Relaxed structures: Mg4MnCd3S4Te4

A uniaxial stress strained Mg4MnCd3S4Te4 along [010]. Positive strain is tensile. Indices refer to the conventional cell of the ordered crystal (Cm). The atoms and the rest of the lattice relaxed, so that the only stress is the imposed one.

Mg4MnCd3S4Te4 (Cm), spin-polarized, relaxed in r2SCAN (VASP):
{"group": "Cm", "cell": {"a": 14.03, "b": 8.699, "c": 10.211, "beta": 133.22}, "sites": [["Cd", "2a", 0.3509, 0, 0.1877], ["Cd", "2a", 0.3545, 0.5, 0.1822], ["Cd", "2a", 0.4181, 0, 0.817], ["Mg", "4b", 0.0574, 0.2514, 0.6402], ["Mg", "4b", 0.1693, 0.2499, 0.3632], ["Mn", "2a", 0.4175, 0.5, 0.8045], ["S", "4b", 0.3933, 0.256, 0.6612], ["S", "4b", 0.4862, 0.2493, 0.3452], ["Te", "2a", 0.1402, 0, 0.1691], ["Te", "2a", 0.1521, 0.5, 0.1806], ["Te", "2a", 0.2198, 0, 0.8217], ["Te", "2a", 0.2266, 0.5, 0.8175]]}

Mg4MnCd3S4Te4 (Cm), +1.5% uniaxial strain along [010], spin-polarized, relaxed in r2SCAN (VASP):
{"group": "Cm", "cell": {"a": 13.982, "b": 8.829, "c": 10.156, "beta": 133.33}, "sites": [["Cd", "2a", 0.3514, 0, 0.1872], ["Cd", "2a", 0.355, 0.5, 0.1824], ["Cd", "2a", 0.4188, 0, 0.817], ["Mg", "4b", 0.0573, 0.2515, 0.6398], ["Mg", "4b", 0.1697, 0.2499, 0.3638], ["Mn", "2a", 0.4181, 0.5, 0.8047], ["S", "4b", 0.3946, 0.2561, 0.6645], ["S", "4b", 0.4842, 0.2492, 0.342], ["Te", "2a", 0.1417, 0, 0.1726], ["Te", "2a", 0.1534, 0.5, 0.184], ["Te", "2a", 0.2176, 0, 0.8177], ["Te", "2a", 0.2245, 0.5, 0.8142]]}

Mg4MnCd3S4Te4 (Cm), +1.5% uniaxial strain along [010], spin-polarized, relaxed in PBEsol (VASP):
{"group": "Cm", "cell": {"a": 13.916, "b": 8.742, "c": 10.074, "beta": 133.4}, "sites": [["Cd", "2a", 0.3496, 0, 0.1868], ["Cd", "2a", 0.3552, 0.5, 0.1806], ["Cd", "2a", 0.419, 0, 0.8193], ["Mg", "4b", 0.0568, 0.2526, 0.6401], ["Mg", "4b", 0.1699, 0.25, 0.365], ["Mn", "2a", 0.4185, 0.5, 0.8022], ["S", "4b", 0.3957, 0.2567, 0.669], ["S", "4b", 0.4821, 0.2488, 0.3394], ["Te", "2a", 0.1384, 0, 0.1673], ["Te", "2a", 0.1554, 0.5, 0.1839], ["Te", "2a", 0.2182, 0, 0.8185], ["Te", "2a", 0.2288, 0.5, 0.8142]]}

Mg4MnCd3S4Te4 (Cm), +3% uniaxial strain along [010], spin-polarized, relaxed in r2SCAN (VASP):
{"group": "Cm", "cell": {"a": 13.932, "b": 8.959, "c": 10.097, "beta": 133.44}, "sites": [["Cd", "2a", 0.3519, 0, 0.1867], ["Cd", "2a", 0.3557, 0.5, 0.1825], ["Cd", "2a", 0.4197, 0, 0.8172], ["Mg", "4b", 0.057, 0.2513, 0.6391], ["Mg", "4b", 0.1702, 0.2499, 0.3645], ["Mn", "2a", 0.4185, 0.5, 0.8048], ["S", "4b", 0.396, 0.2563, 0.668], ["S", "4b", 0.4822, 0.2491, 0.3385], ["Te", "2a", 0.1432, 0, 0.1762], ["Te", "2a", 0.155, 0.5, 0.1878], ["Te", "2a", 0.2154, 0, 0.8136], ["Te", "2a", 0.222, 0.5, 0.8106]]}

Mg4MnCd3S4Te4 (Cm), +3% uniaxial strain along [010], spin-polarized, relaxed in PBEsol (VASP):
{"group": "Cm", "cell": {"a": 13.864, "b": 8.871, "c": 10.013, "beta": 133.52}, "sites": [["Cd", "2a", 0.3499, 0, 0.1859], ["Cd", "2a", 0.3555, 0.5, 0.1802], ["Cd", "2a", 0.42, 0, 0.82], ["Mg", "4b", 0.0563, 0.2526, 0.6391], ["Mg", "4b", 0.1705, 0.25, 0.3662], ["Mn", "2a", 0.4195, 0.5, 0.8025], ["S", "4b", 0.3974, 0.2569, 0.6731], ["S", "4b", 0.4797, 0.2487, 0.3355], ["Te", "2a", 0.1401, 0, 0.1715], ["Te", "2a", 0.1572, 0.5, 0.1884], ["Te", "2a", 0.2156, 0, 0.8137], ["Te", "2a", 0.2264, 0.5, 0.81]]}

Mg4MnCd3S4Te4 (Cm), +4.5% uniaxial strain along [010], spin-polarized, relaxed in r2SCAN (VASP):
{"group": "Cm", "cell": {"a": 13.874, "b": 9.09, "c": 10.035, "beta": 133.54}, "sites": [["Cd", "2a", 0.3523, 0, 0.1861], ["Cd", "2a", 0.3561, 0.5, 0.1822], ["Cd", "2a", 0.4202, 0, 0.8172], ["Mg", "4b", 0.0567, 0.2515, 0.6385], ["Mg", "4b", 0.1706, 0.2502, 0.3654], ["Mn", "2a", 0.42, 0.5, 0.8057], ["S", "4b", 0.3974, 0.2565, 0.6717], ["S", "4b", 0.4799, 0.2491, 0.3348], ["Te", "2a", 0.145, 0, 0.1806], ["Te", "2a", 0.1563, 0.5, 0.1914], ["Te", "2a", 0.2129, 0, 0.8093], ["Te", "2a", 0.2199, 0.5, 0.8068]]}

Mg4MnCd3S4Te4 (Cm), +4.5% uniaxial strain along [010], spin-polarized, relaxed in PBEsol (VASP):
{"group": "Cm", "cell": {"a": 13.807, "b": 9.0, "c": 9.95, "beta": 133.64}, "sites": [["Cd", "2a", 0.3501, 0, 0.1848], ["Cd", "2a", 0.3559, 0.5, 0.1799], ["Cd", "2a", 0.421, 0, 0.8208], ["Mg", "4b", 0.0558, 0.2527, 0.6382], ["Mg", "4b", 0.1711, 0.2501, 0.3675], ["Mn", "2a", 0.4204, 0.5, 0.8028], ["S", "4b", 0.3991, 0.257, 0.6773], ["S", "4b", 0.4773, 0.2486, 0.3314], ["Te", "2a", 0.1418, 0, 0.1757], ["Te", "2a", 0.1592, 0.5, 0.1929], ["Te", "2a", 0.2128, 0, 0.8087], ["Te", "2a", 0.2239, 0.5, 0.8058]]}

Mg4MnCd3S4Te4 (Cm), +4.5% uniaxial strain along [010], other dimensions held, spin-polarized, relaxed in r2SCAN (VASP):
{"group": "Cm", "cell": {"a": 14.03, "b": 9.09, "c": 10.211, "beta": 133.22}, "sites": [["Cd", "2a", 0.3525, 0, 0.1877], ["Cd", "2a", 0.3559, 0.5, 0.1833], ["Cd", "2a", 0.4192, 0, 0.8166], ["Mg", "4b", 0.0579, 0.251, 0.6396], ["Mg", "4b", 0.1702, 0.25, 0.3636], ["Mn", "2a", 0.4181, 0.5, 0.8043], ["S", "4b", 0.395, 0.2568, 0.6663], ["S", "4b", 0.4828, 0.2493, 0.3399], ["Te", "2a", 0.1428, 0, 0.1755], ["Te", "2a", 0.1535, 0.5, 0.1859], ["Te", "2a", 0.2161, 0, 0.8155], ["Te", "2a", 0.2221, 0.5, 0.8124]]}

Mg4MnCd3S4Te4 (Cm), +4.5% uniaxial strain along [010], other dimensions held, spin-polarized, relaxed in PBEsol (VASP):
{"group": "Cm", "cell": {"a": 13.968, "b": 9.0, "c": 10.132, "beta": 133.29}, "sites": [["Cd", "2a", 0.3511, 0, 0.1873], ["Cd", "2a", 0.3559, 0.5, 0.1819], ["Cd", "2a", 0.4193, 0, 0.8182], ["Mg", "4b", 0.0576, 0.2518, 0.6402], ["Mg", "4b", 0.1703, 0.2501, 0.3645], ["Mn", "2a", 0.4184, 0.5, 0.8022], ["S", "4b", 0.3961, 0.2578, 0.6706], ["S", "4b", 0.4807, 0.2489, 0.3374], ["Te", "2a", 0.1398, 0, 0.1702], ["Te", "2a", 0.155, 0.5, 0.1853], ["Te", "2a", 0.217, 0, 0.8165], ["Te", "2a", 0.2264, 0.5, 0.8128]]}
